Relaxed structures: Ge4MgSb15Te28

A second Mg atom was put on Sb sites at different distances from the first, in Mg-doped GeSb4Te7. All runs used one cell of 48 atoms, in which the atoms and the lattice relaxed.

Ge4MgSb15Te28 (P3m1), relaxed in r2SCAN+rVV10:
{"group": "P3m1", "cell": {"a": 8.496, "c": 24.005}, "sites": [["Ge", "1b", "1/3", "2/3", 0.0002], ["Ge", "3d", 0.3292, 0.1646, 0.0025], ["Mg", "1a", 0, 0, 0.1496], ["Sb", "1a", 0, 0, 0.4169], ["Sb", "1c", "2/3", "1/3", 0.583], ["Sb", "1c", "2/3", "1/3", 0.8467], ["Sb", "3d", 0.167, 0.334, 0.5829], ["Sb", "3d", 0.1671, 0.3342, 0.8476], ["Sb", "3d", 0.5007, 0.0013, 0.4165], ["Sb", "3d", 0.5022, 0.0045, 0.1559], ["Te", "1a", 0, 0, 0.6546], ["Te", "1a", 0, 0, 0.9292], ["Te", "1b", "1/3", "2/3", 0.2256], ["Te", "1b", "1/3", "2/3", 0.5002], ["Te", "1b", "1/3", "2/3", 0.7756], ["Te", "1c", "2/3", "1/3", 0.0695], ["Te", "1c", "2/3", "1/3", 0.3455], ["Te", "3d", 0.0003, 0.5001, 0.6544], ["Te", "3d", 0.0012, 0.5006, 0.9299], ["Te", "3d", 0.1621, 0.3242, 0.0703], ["Te", "3d", 0.1662, 0.3324, 0.345], ["Te", "3d", 0.3245, 0.1623, 0.2207], ["Te", "3d", 0.3335, 0.1668, 0.4998], ["Te", "3d", 0.334, 0.167, 0.7755]]}

Ge4MgSb15Te28 (P3m1), relaxed in rVV10:
{"group": "P3m1", "cell": {"a": 8.711, "c": 23.949}, "sites": [["Ge", "1b", "1/3", "2/3", 0.0003], ["Ge", "3d", 0.3291, 0.1645, 0.0032], ["Mg", "1a", 0, 0, 0.1528], ["Sb", "1a", 0, 0, 0.4154], ["Sb", "1c", "2/3", "1/3", 0.5848], ["Sb", "1c", "2/3", "1/3", 0.8428], ["Sb", "3d", 0.1671, 0.3341, 0.5841], ["Sb", "3d", 0.1672, 0.3345, 0.8444], ["Sb", "3d", 0.5009, 0.0019, 0.414], ["Sb", "3d", 0.502, 0.0039, 0.1598], ["Te", "1a", 0, 0, 0.6569], ["Te", "1a", 0, 0, 0.9276], ["Te", "1b", "1/3", "2/3", 0.2304], ["Te", "1b", "1/3", "2/3", 0.4998], ["Te", "1b", "1/3", "2/3", 0.7712], ["Te", "1c", "2/3", "1/3", 0.0716], ["Te", "1c", "2/3", "1/3", 0.342], ["Te", "3d", 0.0005, 0.5003, 0.6569], ["Te", "3d", 0.0019, 0.5009, 0.9285], ["Te", "3d", 0.1616, 0.3232, 0.073], ["Te", "3d", 0.1659, 0.3318, 0.3419], ["Te", "3d", 0.3225, 0.1613, 0.2252], ["Te", "3d", 0.3336, 0.1668, 0.4995], ["Te", "3d", 0.3337, 0.1669, 0.7712]]}

Ge2MgSb7Te14 (Pm), close pair, relaxed in r2SCAN+rVV10:
{"group": "Pm", "cell": {"a": 7.355, "b": 4.222, "c": 23.932, "beta": 90.18}, "sites": [["Ge", "1a", 0.9973, 0, 0.0061], ["Ge", "1b", 0.5018, 0.5, 0.0019], ["Mg", "1b", 0.8371, 0.5, 0.1529], ["Sb", "1a", 0.3265, 0, 0.161], ["Sb", "1a", 0.329, 0, 0.4141], ["Sb", "1a", 0.6642, 0, 0.8496], ["Sb", "1a", 0.6665, 0, 0.5819], ["Sb", "1b", 0.1658, 0.5, 0.8466], ["Sb", "1b", 0.168, 0.5, 0.5825], ["Sb", "1b", 0.8318, 0.5, 0.415], ["Te", "1a", 0.336, 0, 0.6546], ["Te", "1a", 0.3374, 0, 0.9301], ["Te", "1a", 0.6641, 0, 0.3428], ["Te", "1a", 0.6808, 0, 0.0727], ["Te", "1a", 0.9924, 0, 0.2187], ["Te", "1a", 0.9989, 0, 0.775], ["Te", "1a", 0.9997, 0, 0.4991], ["Te", "1b", 0.1616, 0.5, 0.3428], ["Te", "1b", 0.1625, 0.5, 0.0704], ["Te", "1b", 0.4993, 0.5, 0.7756], ["Te", "1b", 0.4994, 0.5, 0.499], ["Te", "1b", 0.5103, 0.5, 0.2235], ["Te", "1b", 0.8343, 0.5, 0.9299], ["Te", "1b", 0.8353, 0.5, 0.6543]]}

Ge2MgSb7Te14 (Pm), close pair, relaxed in rVV10:
{"group": "Pm", "cell": {"a": 7.551, "b": 4.328, "c": 23.876, "beta": 90.3}, "sites": [["Ge", "1a", 0.4973, 0, 0.003], ["Ge", "1b", 0.9956, 0.5, 0.0066], ["Mg", "1a", 0.8318, 0, 0.1562], ["Sb", "1a", 0.1641, 0, 0.8432], ["Sb", "1a", 0.1684, 0, 0.5843], ["Sb", "1a", 0.8316, 0, 0.4134], ["Sb", "1b", 0.3268, 0.5, 0.1635], ["Sb", "1b", 0.3279, 0.5, 0.4113], ["Sb", "1b", 0.6632, 0.5, 0.8465], ["Sb", "1b", 0.6667, 0.5, 0.5828], ["Te", "1a", 0.1595, 0, 0.3394], ["Te", "1a", 0.1659, 0, 0.0723], ["Te", "1a", 0.4994, 0, 0.4987], ["Te", "1a", 0.5001, 0, 0.7715], ["Te", "1a", 0.5096, 0, 0.2278], ["Te", "1a", 0.8361, 0, 0.6566], ["Te", "1a", 0.8368, 0, 0.9283], ["Te", "1b", 0.0006, 0.5, 0.4991], ["Te", "1b", 0.3381, 0.5, 0.6573], ["Te", "1b", 0.3409, 0.5, 0.9291], ["Te", "1b", 0.6641, 0.5, 0.3401], ["Te", "1b", 0.6851, 0.5, 0.0765], ["Te", "1b", 0.9905, 0.5, 0.2215], ["Te", "1b", 0.9998, 0.5, 0.7708]]}

Ge2MgSb7Te14 (P3m1), middle pair, relaxed in r2SCAN+rVV10:
{"group": "P3m1", "cell": {"a": 8.475, "c": 23.894}, "sites": [["Ge", "1b", "1/3", "2/3", 0.9997], ["Ge", "3d", 0.3306, 0.1653, 0.0034], ["Mg", "1a", 0, 0, 0.1508], ["Mg", "1a", 0, 0, 0.4198], ["Sb", "1c", "2/3", "1/3", 0.582], ["Sb", "1c", "2/3", "1/3", 0.8452], ["Sb", "3d", 0.0023, 0.5011, 0.4139], ["Sb", "3d", 0.1654, 0.3309, 0.5807], ["Sb", "3d", 0.167, 0.3339, 0.8469], ["Sb", "3d", 0.5012, 0.0024, 0.1581], ["Te", "1a", 0, 0, 0.6546], ["Te", "1a", 0, 0, 0.9293], ["Te", "1b", "1/3", "2/3", 0.2278], ["Te", "1b", "1/3", "2/3", 0.4994], ["Te", "1b", "1/3", "2/3", 0.7741], ["Te", "1c", "2/3", "1/3", 0.0703], ["Te", "1c", "2/3", "1/3", 0.3435], ["Te", "3d", 0.0012, 0.5006, 0.9299], ["Te", "3d", 0.1621, 0.3242, 0.0714], ["Te", "3d", 0.1625, 0.325, 0.3481], ["Te", "3d", 0.3231, 0.1616, 0.4983], ["Te", "3d", 0.3236, 0.1618, 0.2231], ["Te", "3d", 0.3335, 0.1667, 0.7742], ["Te", "3d", 0.5011, 0.0021, 0.6532]]}

Ge2MgSb7Te14 (P3m1), middle pair, relaxed in rVV10:
{"group": "P3m1", "cell": {"a": 8.684, "c": 23.874}, "sites": [["Ge", "1b", "1/3", "2/3", 0.9997], ["Ge", "3d", 0.3308, 0.1654, 0.0044], ["Mg", "1a", 0, 0, 0.1533], ["Mg", "1a", 0, 0, 0.4186], ["Sb", "1c", "2/3", "1/3", 0.5828], ["Sb", "1c", "2/3", "1/3", 0.8412], ["Sb", "3d", 0.0008, 0.5004, 0.4117], ["Sb", "3d", 0.1658, 0.3315, 0.5818], ["Sb", "3d", 0.1671, 0.3342, 0.8439], ["Sb", "3d", 0.5006, 0.0011, 0.1622], ["Te", "1a", 0, 0, 0.6567], ["Te", "1a", 0, 0, 0.9277], ["Te", "1b", "1/3", "2/3", 0.2328], ["Te", "1b", "1/3", "2/3", 0.499], ["Te", "1b", "1/3", "2/3", 0.7699], ["Te", "1c", "2/3", "1/3", 0.0724], ["Te", "1c", "2/3", "1/3", 0.3401], ["Te", "3d", 0.002, 0.501, 0.9284], ["Te", "3d", 0.161, 0.3221, 0.3456], ["Te", "3d", 0.1616, 0.3232, 0.074], ["Te", "3d", 0.3207, 0.1603, 0.2274], ["Te", "3d", 0.322, 0.161, 0.4974], ["Te", "3d", 0.3332, 0.1666, 0.77], ["Te", "3d", 0.5011, 0.0023, 0.6553]]}

Ge2MgSb7Te14 (Cm), far pair, relaxed in r2SCAN+rVV10:
{"group": "Cm", "cell": {"a": 14.662, "b": 8.481, "c": 23.903, "beta": 90.04}, "sites": [["Ge", "2a", 0.0019, 0, 0.996], ["Ge", "2a", 0.4997, 0, 0.0017], ["Ge", "4b", 0.249, 0.2453, 0.9965], ["Mg", "2a", 0.1662, 0, 0.8495], ["Mg", "2a", 0.1671, 0.5, 0.5799], ["Sb", "2a", 0.1652, 0, 0.5859], ["Sb", "2a", 0.168, 0.5, 0.8418], ["Sb", "2a", 0.3317, 0.5, 0.419], ["Sb", "2a", 0.3333, 0, 0.4175], ["Sb", "2a", 0.3336, 0.5, 0.1557], ["Sb", "2a", 0.3338, 0, 0.1527], ["Sb", "4b", 0.0833, 0.2514, 0.1531], ["Sb", "4b", 0.0841, 0.2531, 0.4193], ["Sb", "4b", 0.4158, 0.2547, 0.8419], ["Sb", "4b", 0.4175, 0.2541, 0.586], ["Te", "2a", 0.0001, 0.5, 0.2256], ["Te", "2a", 0.0002, 0, 0.5009], ["Te", "2a", 0.0006, 0, 0.2265], ["Te", "2a", 0.0041, 0, 0.778], ["Te", "2a", 0.0055, 0.5, 0.501], ["Te", "2a", 0.1662, 0.5, 0.0706], ["Te", "2a", 0.1664, 0.5, 0.3453], ["Te", "2a", 0.1666, 0, 0.0708], ["Te", "2a", 0.1676, 0, 0.3463], ["Te", "2a", 0.328, 0, 0.9291], ["Te", "2a", 0.3298, 0.5, 0.6506], ["Te", "2a", 0.333, 0.5, 0.9297], ["Te", "2a", 0.3333, 0, 0.6575], ["Te", "2a", 0.4997, 0, 0.7711], ["Te", "4b", 0.0853, 0.2439, 0.929], ["Te", "4b", 0.086, 0.2554, 0.6517], ["Te", "4b", 0.2471, 0.2438, 0.777], ["Te", "4b", 0.2477, 0.2567, 0.5013], ["Te", "4b", 0.2504, 0.2499, 0.2259], ["Te", "4b", 0.4162, 0.2484, 0.3465], ["Te", "4b", 0.4169, 0.2493, 0.0703]]}

Ge2MgSb7Te14 (Cm), far pair, relaxed in rVV10:
{"group": "Cm", "cell": {"a": 15.035, "b": 8.69, "c": 23.894, "beta": 90.03}, "sites": [["Ge", "2a", 0.0022, 0, 0.9958], ["Ge", "2a", 0.4997, 0, 0.0014], ["Ge", "4b", 0.2492, 0.2452, 0.9955], ["Mg", "2a", 0.1659, 0, 0.8464], ["Mg", "2a", 0.1675, 0.5, 0.5818], ["Sb", "2a", 0.1652, 0, 0.5871], ["Sb", "2a", 0.1682, 0.5, 0.8387], ["Sb", "2a", 0.3318, 0.5, 0.4174], ["Sb", "2a", 0.3335, 0, 0.4168], ["Sb", "2a", 0.3335, 0.5, 0.1597], ["Sb", "2a", 0.3338, 0, 0.1562], ["Sb", "4b", 0.0831, 0.2515, 0.1559], ["Sb", "4b", 0.084, 0.2529, 0.4182], ["Sb", "4b", 0.4163, 0.2549, 0.838], ["Sb", "4b", 0.417, 0.2541, 0.5881], ["Te", "2a", 0, 0, 0.5009], ["Te", "2a", 0.0003, 0.5, 0.7672], ["Te", "2a", 0.0005, 0, 0.2307], ["Te", "2a", 0.0053, 0, 0.7735], ["Te", "2a", 0.0062, 0.5, 0.502], ["Te", "2a", 0.1657, 0.5, 0.0722], ["Te", "2a", 0.1663, 0.5, 0.3431], ["Te", "2a", 0.1665, 0, 0.0726], ["Te", "2a", 0.1679, 0, 0.3444], ["Te", "2a", 0.3276, 0, 0.9264], ["Te", "2a", 0.3287, 0.5, 0.6534], ["Te", "2a", 0.3327, 0, 0.6598], ["Te", "2a", 0.3331, 0.5, 0.928], ["Te", "2a", 0.4999, 0, 0.2297], ["Te", "4b", 0.0857, 0.243, 0.9265], ["Te", "4b", 0.0865, 0.2569, 0.6539], ["Te", "4b", 0.2466, 0.2423, 0.773], ["Te", "4b", 0.2473, 0.2578, 0.5021], ["Te", "4b", 0.25, 0.2497, 0.2301], ["Te", "4b", 0.4162, 0.248, 0.3444], ["Te", "4b", 0.417, 0.2488, 0.0717]]}

GeSb4Te7 (P3m1), relaxed in r2SCAN+rVV10:
{"group": "P3m1", "cell": {"a": 8.536, "c": 24.132}, "sites": [["Ge", "1b", "1/3", "2/3", 0.9999], ["Ge", "3d", 0.3332, 0.1666, 0], ["Sb", "1a", 0, 0, 0.1524], ["Sb", "1a", 0, 0, 0.4179], ["Sb", "1c", "2/3", "1/3", 0.582], ["Sb", "1c", "2/3", "1/3", 0.8476], ["Sb", "3d", 0.1667, 0.3333, 0.582], ["Sb", "3d", 0.1667, 0.3334, 0.8476], ["Sb", "3d", 0.5, 0, 0.418], ["Sb", "3d", 0.5, 0, 0.1524], ["Te", "1a", 0, 0, 0.6527], ["Te", "1a", 0, 0, 0.9307], ["Te", "1b", "1/3", "2/3", 0.2227], ["Te", "1b", "1/3", "2/3", 0.5], ["Te", "1b", "1/3", "2/3", 0.7773], ["Te", "1c", "2/3", "1/3", 0.0694], ["Te", "1c", "2/3", "1/3", 0.3472], ["Te", "3d", 0.1667, 0.3333, 0.3473], ["Te", "3d", 0.1667, 0.3334, 0.0693], ["Te", "3d", 0.3333, 0.1666, 0.7773], ["Te", "3d", 0.3333, 0.1666, 0.2227], ["Te", "3d", 0.3333, 0.1667, 0.5], ["Te", "3d", 0.5, 0, 0.6527], ["Te", "3d", 0.5, 0.0001, 0.9307]]}

GeSb4Te7 (P3m1), relaxed in rVV10:
{"group": "P3m1", "cell": {"a": 8.755, "c": 23.951}, "sites": [["Ge", "1b", "1/3", "2/3", 0.9999], ["Ge", "3d", 0.3333, 0.1666, 0], ["Sb", "1a", 0, 0, 0.1568], ["Sb", "1a", 0, 0, 0.4159], ["Sb", "1c", "2/3", "1/3", 0.5843], ["Sb", "1c", "2/3", "1/3", 0.8431], ["Sb", "3d", 0, 0.5, 0.4158], ["Sb", "3d", 0.1667, 0.3333, 0.5842], ["Sb", "3d", 0.1667, 0.3334, 0.8432], ["Sb", "3d", 0.5, 0, 0.1568], ["Te", "1a", 0, 0, 0.6563], ["Te", "1a", 0, 0, 0.9283], ["Te", "1b", "1/3", "2/3", 0.2286], ["Te", "1b", "1/3", "2/3", 0.5], ["Te", "1b", "1/3", "2/3", 0.7714], ["Te", "1c", "2/3", "1/3", 0.0717], ["Te", "1c", "2/3", "1/3", 0.3437], ["Te", "3d", 0, 0.5, 0.6563], ["Te", "3d", 0.0001, 0.5, 0.9283], ["Te", "3d", 0.1666, 0.3332, 0.3437], ["Te", "3d", 0.1667, 0.3333, 0.0717], ["Te", "3d", 0.3333, 0.1667, 0.7714], ["Te", "3d", 0.3333, 0.1667, 0.2286], ["Te", "3d", 0.3334, 0.1667, 0.5]]}
